Relaxed structures: Cd7HgS6Se2

In Cd7HgS6Se2, one Se atom in 6 (next to 4 Cd) was replaced by P, Br or Bi. All runs used one cell of 48 atoms, in which the atoms and the lattice relaxed.

Cd7HgS6Se2 (P3m1), relaxed in r2SCAN:
{"group": "P3m1", "cell": {"a": 4.21, "c": 27.424}, "sites": [["Cd", "1b", "1/3", "2/3", 0.2521], ["Cd", "1b", "1/3", "2/3", 0.7532], ["Cd", "1b", "1/3", "2/3", 0.9974], ["Cd", "1c", "2/3", "1/3", 0.1194], ["Cd", "1c", "2/3", "1/3", 0.3743], ["Cd", "1c", "2/3", "1/3", 0.6312], ["Cd", "1c", "2/3", "1/3", 0.8753], ["Hg", "1b", "1/3", "2/3", 0.4964], ["S", "1b", "1/3", "2/3", 0.4031], ["S", "1b", "1/3", "2/3", 0.6601], ["S", "1b", "1/3", "2/3", 0.9044], ["S", "1c", "2/3", "1/3", 0.0265], ["S", "1c", "2/3", "1/3", 0.2812], ["S", "1c", "2/3", "1/3", 0.7823], ["Se", "1b", "1/3", "2/3", 0.1551], ["Se", "1c", "2/3", "1/3", 0.534]]}

Cd7HgS6Se2 (P3m1), relaxed in PBEsol:
{"group": "P3m1", "cell": {"a": 4.171, "c": 27.2}, "sites": [["Cd", "1b", "1/3", "2/3", 0.1192], ["Cd", "1b", "1/3", "2/3", 0.3743], ["Cd", "1b", "1/3", "2/3", 0.6312], ["Cd", "1b", "1/3", "2/3", 0.8753], ["Cd", "1c", "2/3", "1/3", 0.2521], ["Cd", "1c", "2/3", "1/3", 0.7532], ["Cd", "1c", "2/3", "1/3", 0.9974], ["Hg", "1c", "2/3", "1/3", 0.4963], ["S", "1b", "1/3", "2/3", 0.0265], ["S", "1b", "1/3", "2/3", 0.2812], ["S", "1b", "1/3", "2/3", 0.7823], ["S", "1c", "2/3", "1/3", 0.4032], ["S", "1c", "2/3", "1/3", 0.6602], ["S", "1c", "2/3", "1/3", 0.9044], ["Se", "1b", "1/3", "2/3", 0.5341], ["Se", "1c", "2/3", "1/3", 0.1552]]}

Cd7HgS6Se2 (P3m1), relaxed in HSE06:
{"group": "P3m1", "cell": {"a": 4.216, "c": 27.453}, "sites": [["Cd", "1b", "1/3", "2/3", 0.1195], ["Cd", "1b", "1/3", "2/3", 0.3745], ["Cd", "1b", "1/3", "2/3", 0.6308], ["Cd", "1b", "1/3", "2/3", 0.8752], ["Cd", "1c", "2/3", "1/3", 0.2522], ["Cd", "1c", "2/3", "1/3", 0.753], ["Cd", "1c", "2/3", "1/3", 0.9975], ["Hg", "1c", "2/3", "1/3", 0.4966], ["S", "1b", "1/3", "2/3", 0.0266], ["S", "1b", "1/3", "2/3", 0.2814], ["S", "1b", "1/3", "2/3", 0.7821], ["S", "1c", "2/3", "1/3", 0.4035], ["S", "1c", "2/3", "1/3", 0.6599], ["S", "1c", "2/3", "1/3", 0.9044], ["Se", "1b", "1/3", "2/3", 0.5336], ["Se", "1c", "2/3", "1/3", 0.1551]]}

P substituting for Se (next to 4 Cd) in Cd7HgS6Se2 (P3m1), 1 in 6, spin-polarized, relaxed in r2SCAN:
{"group": "P31m", "cell": {"a": 7.261, "c": 27.511}, "sites": [["Cd", "1a", 0, 0, 0.0023], ["Cd", "1a", 0, 0, 0.2462], ["Cd", "1a", 0, 0, 0.753], ["Cd", "2b", "1/3", "2/3", 0.0019], ["Cd", "2b", "1/3", "2/3", 0.2463], ["Cd", "2b", "1/3", "2/3", 0.7489], ["Cd", "3c", 0, 0.3156, 0.8799], ["Cd", "3c", 0, 0.3333, 0.3684], ["Cd", "3c", 0, 0.3334, 0.627], ["Cd", "3c", 0, 0.3336, 0.1241], ["Hg", "1a", 0, 0, 0.5047], ["Hg", "2b", "1/3", "2/3", 0.5045], ["P", "1a", 0, 0, 0.8441], ["S", "1a", 0, 0, 0.0953], ["S", "1a", 0, 0, 0.3393], ["S", "1a", 0, 0, 0.5967], ["S", "2b", "1/3", "2/3", 0.0951], ["S", "2b", "1/3", "2/3", 0.3394], ["S", "2b", "1/3", "2/3", 0.5966], ["S", "3c", 0, 0.3326, 0.719], ["S", "3c", 0, 0.3334, 0.2172], ["S", "3c", 0, 0.3336, 0.9729], ["Se", "2b", "1/3", "2/3", 0.8461], ["Se", "3c", 0, 0.3332, 0.4655]]}

P substituting for Se (next to 4 Cd) in Cd7HgS6Se2 (P3m1), 1 in 6, spin-polarized, relaxed in PBEsol:
{"group": "P31m", "cell": {"a": 7.192, "c": 27.277}, "sites": [["Cd", "1a", 0, 0, 0.0023], ["Cd", "1a", 0, 0, 0.2462], ["Cd", "1a", 0, 0, 0.7529], ["Cd", "2b", "1/3", "2/3", 0.0019], ["Cd", "2b", "1/3", "2/3", 0.2463], ["Cd", "2b", "1/3", "2/3", 0.749], ["Cd", "3c", 0, 0.3157, 0.88], ["Cd", "3c", 0, 0.3333, 0.3684], ["Cd", "3c", 0, 0.3335, 0.6271], ["Cd", "3c", 0, 0.3336, 0.1242], ["Hg", "1a", 0, 0, 0.5048], ["Hg", "2b", "1/3", "2/3", 0.5046], ["P", "1a", 0, 0, 0.844], ["S", "1a", 0, 0, 0.0953], ["S", "1a", 0, 0, 0.3393], ["S", "1a", 0, 0, 0.5967], ["S", "2b", "1/3", "2/3", 0.095], ["S", "2b", "1/3", "2/3", 0.3393], ["S", "2b", "1/3", "2/3", 0.5966], ["S", "3c", 0, 0.3324, 0.7191], ["S", "3c", 0, 0.3334, 0.2172], ["S", "3c", 0, 0.3335, 0.9729], ["Se", "2b", "1/3", "2/3", 0.846], ["Se", "3c", 0, 0.3331, 0.4655]]}

P substituting for Se (next to 4 Cd) in Cd7HgS6Se2 (P3m1), 1 in 6, spin-polarized, relaxed in HSE06:
{"group": "P31m", "cell": {"a": 7.271, "c": 27.537}, "sites": [["Cd", "1a", 0, 0, 0.0025], ["Cd", "1a", 0, 0, 0.2466], ["Cd", "1a", 0, 0, 0.7523], ["Cd", "2b", "1/3", "2/3", 0.0021], ["Cd", "2b", "1/3", "2/3", 0.2467], ["Cd", "2b", "1/3", "2/3", 0.7482], ["Cd", "3c", 0, 0.3164, 0.88], ["Cd", "3c", 0, 0.3332, 0.6265], ["Cd", "3c", 0, 0.3333, 0.3689], ["Cd", "3c", 0, 0.3336, 0.1244], ["Hg", "1a", 0, 0, 0.5042], ["Hg", "2b", "1/3", "2/3", 0.5041], ["P", "1a", 0, 0, 0.8438], ["S", "1a", 0, 0, 0.0955], ["S", "1a", 0, 0, 0.3397], ["S", "1a", 0, 0, 0.5963], ["S", "2b", "1/3", "2/3", 0.0951], ["S", "2b", "1/3", "2/3", 0.3398], ["S", "2b", "1/3", "2/3", 0.5963], ["S", "3c", 0, 0.3328, 0.7187], ["S", "3c", 0, 0.3334, 0.2175], ["S", "3c", 0, 0.3334, 0.9729], ["Se", "2b", "1/3", "2/3", 0.8457], ["Se", "3c", 0, 0.3333, 0.4661]]}

Br substituting for Se (next to 4 Cd) in Cd7HgS6Se2 (P3m1), 1 in 6, relaxed in r2SCAN:
{"group": "P31m", "cell": {"a": 7.312, "c": 27.624}, "sites": [["Br", "1a", 0, 0, 0.8437], ["Cd", "1a", 0, 0, 0.0052], ["Cd", "1a", 0, 0, 0.248], ["Cd", "1a", 0, 0, 0.736], ["Cd", "2b", "1/3", "2/3", 0.0058], ["Cd", "2b", "1/3", "2/3", 0.2481], ["Cd", "2b", "1/3", "2/3", 0.7447], ["Cd", "3c", 0, 0.333, 0.1269], ["Cd", "3c", 0, 0.3331, 0.369], ["Cd", "3c", 0, 0.3356, 0.6227], ["Cd", "3c", 0, 0.3585, 0.8845], ["Hg", "1a", 0, 0, 0.5034], ["Hg", "2b", "1/3", "2/3", 0.5014], ["S", "1a", 0, 0, 0.097], ["S", "1a", 0, 0, 0.3402], ["S", "1a", 0, 0, 0.5971], ["S", "2b", "1/3", "2/3", 0.0975], ["S", "2b", "1/3", "2/3", 0.3404], ["S", "2b", "1/3", "2/3", 0.5954], ["S", "3c", 0, 0.333, 0.9749], ["S", "3c", 0, 0.3333, 0.219], ["S", "3c", 0, 0.3358, 0.717], ["Se", "2b", "1/3", "2/3", 0.8427], ["Se", "3c", 0, 0.3319, 0.4657]]}

Br substituting for Se (next to 4 Cd) in Cd7HgS6Se2 (P3m1), 1 in 6, relaxed in PBEsol:
{"group": "P31m", "cell": {"a": 7.242, "c": 27.389}, "sites": [["Br", "1a", 0, 0, 0.8437], ["Cd", "1a", 0, 0, 0.0052], ["Cd", "1a", 0, 0, 0.2479], ["Cd", "1a", 0, 0, 0.7367], ["Cd", "2b", "1/3", "2/3", 0.0058], ["Cd", "2b", "1/3", "2/3", 0.248], ["Cd", "2b", "1/3", "2/3", 0.7449], ["Cd", "3c", 0, 0.3331, 0.1269], ["Cd", "3c", 0, 0.3331, 0.3688], ["Cd", "3c", 0, 0.3352, 0.6229], ["Cd", "3c", 0, 0.3571, 0.8847], ["Hg", "1a", 0, 0, 0.5032], ["Hg", "2b", "1/3", "2/3", 0.5017], ["S", "1a", 0, 0, 0.097], ["S", "1a", 0, 0, 0.3402], ["S", "1a", 0, 0, 0.5967], ["S", "2b", "1/3", "2/3", 0.0974], ["S", "2b", "1/3", "2/3", 0.3403], ["S", "2b", "1/3", "2/3", 0.5953], ["S", "3c", 0, 0.333, 0.975], ["S", "3c", 0, 0.3333, 0.2189], ["S", "3c", 0, 0.3359, 0.717], ["Se", "2b", "1/3", "2/3", 0.8427], ["Se", "3c", 0, 0.3321, 0.4655]]}

Br substituting for Se (next to 4 Cd) in Cd7HgS6Se2 (P3m1), 1 in 6, relaxed in HSE06:
{"group": "P31m", "cell": {"a": 7.324, "c": 27.659}, "sites": [["Br", "1a", 0, 0, 0.8445], ["Cd", "1a", 0, 0, 0.0052], ["Cd", "1a", 0, 0, 0.2482], ["Cd", "1a", 0, 0, 0.7352], ["Cd", "2b", "1/3", "2/3", 0.006], ["Cd", "2b", "1/3", "2/3", 0.2482], ["Cd", "2b", "1/3", "2/3", 0.7447], ["Cd", "3c", 0, 0.3329, 0.127], ["Cd", "3c", 0, 0.3331, 0.3691], ["Cd", "3c", 0, 0.3355, 0.6224], ["Cd", "3c", 0, 0.3589, 0.8847], ["Hg", "1a", 0, 0, 0.5027], ["Hg", "2b", "1/3", "2/3", 0.5012], ["S", "1a", 0, 0, 0.0971], ["S", "1a", 0, 0, 0.3404], ["S", "1a", 0, 0, 0.5963], ["S", "2b", "1/3", "2/3", 0.0977], ["S", "2b", "1/3", "2/3", 0.3405], ["S", "2b", "1/3", "2/3", 0.5949], ["S", "3c", 0, 0.3333, 0.2191], ["S", "3c", 0, 0.3333, 0.975], ["S", "3c", 0, 0.3359, 0.7168], ["Se", "2b", "1/3", "2/3", 0.843], ["Se", "3c", 0, 0.3322, 0.4659]]}

Bi substituting for Se (next to 4 Cd) in Cd7HgS6Se2 (P3m1), 1 in 6, spin-polarized, relaxed in r2SCAN:
{"group": "P31m", "cell": {"a": 7.293, "c": 27.721}, "sites": [["Bi", "1a", 0, 0, 0.8399], ["Cd", "1a", 0, 0, 0.0035], ["Cd", "1a", 0, 0, 0.2479], ["Cd", "1a", 0, 0, 0.7379], ["Cd", "2b", "1/3", "2/3", 0.0074], ["Cd", "2b", "1/3", "2/3", 0.2478], ["Cd", "2b", "1/3", "2/3", 0.7467], ["Cd", "3c", 0, 0.3309, 0.127], ["Cd", "3c", 0, 0.3328, 0.3686], ["Cd", "3c", 0, 0.3391, 0.6226], ["Cd", "3c", 0, 0.3455, 0.8856], ["Hg", "1a", 0, 0, 0.5053], ["Hg", "2b", "1/3", "2/3", 0.5002], ["S", "1a", 0, 0, 0.0963], ["S", "1a", 0, 0, 0.3397], ["S", "1a", 0, 0, 0.5969], ["S", "2b", "1/3", "2/3", 0.099], ["S", "2b", "1/3", "2/3", 0.3399], ["S", "2b", "1/3", "2/3", 0.5928], ["S", "3c", 0, 0.333, 0.219], ["S", "3c", 0, 0.3376, 0.9772], ["S", "3c", 0, 0.341, 0.7147], ["Se", "2b", "1/3", "2/3", 0.8446], ["Se", "3c", 0, 0.3293, 0.4646]]}

Bi substituting for Se (next to 4 Cd) in Cd7HgS6Se2 (P3m1), 1 in 6, spin-polarized, relaxed in PBEsol:
{"group": "P31m", "cell": {"a": 7.222, "c": 27.506}, "sites": [["Bi", "1a", 0, 0, 0.8397], ["Cd", "1a", 0, 0, 0.0036], ["Cd", "1a", 0, 0, 0.2479], ["Cd", "1a", 0, 0, 0.7377], ["Cd", "2b", "1/3", "2/3", 0.0076], ["Cd", "2b", "1/3", "2/3", 0.2478], ["Cd", "2b", "1/3", "2/3", 0.7468], ["Cd", "3c", 0, 0.3308, 0.127], ["Cd", "3c", 0, 0.3329, 0.3685], ["Cd", "3c", 0, 0.339, 0.6227], ["Cd", "3c", 0, 0.3455, 0.8859], ["Hg", "1a", 0, 0, 0.5053], ["Hg", "2b", "1/3", "2/3", 0.5003], ["S", "1a", 0, 0, 0.0962], ["S", "1a", 0, 0, 0.3396], ["S", "1a", 0, 0, 0.5967], ["S", "2b", "1/3", "2/3", 0.0991], ["S", "2b", "1/3", "2/3", 0.3398], ["S", "2b", "1/3", "2/3", 0.5927], ["S", "3c", 0, 0.333, 0.2189], ["S", "3c", 0, 0.3376, 0.9772], ["S", "3c", 0, 0.3408, 0.7147], ["Se", "2b", "1/3", "2/3", 0.8445], ["Se", "3c", 0, 0.3293, 0.4645]]}
